Relaxed structures: LaAgTi2O6

In LaAgTi2O6, every Ti atom was replaced by V or Hf. Each began in the structure of LaAgTi2O6, and the atoms and the lattice relaxed within its symmetry.

LaAgHf2O6 (P4/mmm), held on the lattice of LaAgTi2O6, relaxed in PBE (VASP):
{"group": "P4/mmm", "cell": {"a": 3.894, "c": 7.908}, "sites": [["Ag", "1b", 0, 0, 0.5], ["Hf", "2h", 0.5, 0.5, 0.2562], ["La", "1a", 0, 0, 0], ["O", "1c", 0.5, 0.5, 0], ["O", "1d", 0.5, 0.5, 0.5], ["O", "4i", 0, 0.5, 0.2157]]}
